Hexagonal CrPt3 from first principles

CrPt3 was modelled from CrCo3 (P63/mmc) by replacing Co by Pt.

Structure relaxed by PBEsol in the program VASP. Also run on that structure: v2-sregTM (VASP). Relaxed separately: the machine-learned potential MACE-MPA-0 and r2SCAN (VASP).

Computing times, on virtual CPUs of a shared Intel Xeon server
Method | k-points | One run
PBEsol (VASP) | 8×8×9 | not given
v2-sregTM (VASP) | 8×8×9 | not given
r2SCAN (VASP) | 8×8×9 | not given
MACE-MPA-0 | n/a | under 1 s on 1 CPU
PBEsol+DMFT (w2dynamics) | 12×10×10 | 6.3 min on 8 CPUs
One run is the wall time to compute the 8-atom cell from scratch, at fixed geometry with those k-points, plus any analysis of its bands, orbitals and charges, which differs between methods. DMFT's k-points and times are for primitive cells, which can have fewer atoms, and one run covers its bands and all the iterations of its loop.

v2-sregTM is a simplified and regularised form of Tao and Mo's meta-GGA. The density of states is a broadened average over interpolated bands, and can be 20% or more from the value at the Fermi level itself. Bulk CrPt3 was computed with parallel spins. At its relaxed geometry under PBEsol, the lower of two antiparallel starts ends within 15 meV per magnetic atom, so the true order is left open.

Property | Method and value
Formation energy (eV/atom) | PBEsol gives −0.167, MACE-MPA-0 gives −0.215
Spin moment per atom (μB) | PBEsol gives 0.58, v2-sregTM gives 0.63, r2SCAN gives 0.78
Volume per atom (Å³) | PBEsol gives 14.36, MACE-MPA-0 gives 14.92
Bulk modulus (GPa) | MACE-MPA-0 gives 226
Density of states at E_F (states/eV per atom) | PBEsol gives 1.40, v2-sregTM gives 1.52, r2SCAN gives 1.33

It has no band gap in PBEsol, and the states at the Fermi level are mainly Pt d and Cr d. Dynamical mean-field theory (PBEsol+DMFT in w2dynamics; U = 4.5 eV and J = 0.7 eV on Cr d) describes the paramagnet at 600 K. Such results depend on U and J. The paramagnet is a bad metal, in which d electrons of Cr scatter too strongly to form quasiparticles, so it has no mass enhancement. It has unscreened d moments of up to 3.2 μB.

At 0 K, MACE-MPA-0 finds no imaginary vibration in a supercell of 64 atoms.

The crystal is hexagonal (P63/mmc). Its primitive cell in extended XYZ format, in Å:
8
Lattice="5.453 0 0 -2.7265 4.7225 0 0 0 4.4612" pbc="T T T"
Cr 0 3.148 1.115
Cr 2.727 1.574 3.346
Pt 2.727 3.133 1.115
Pt 0 1.589 3.346
Pt -1.35 3.928 3.346
Pt 4.077 0.794 1.115
Pt 1.376 0.794 1.115
Pt 1.35 3.928 3.346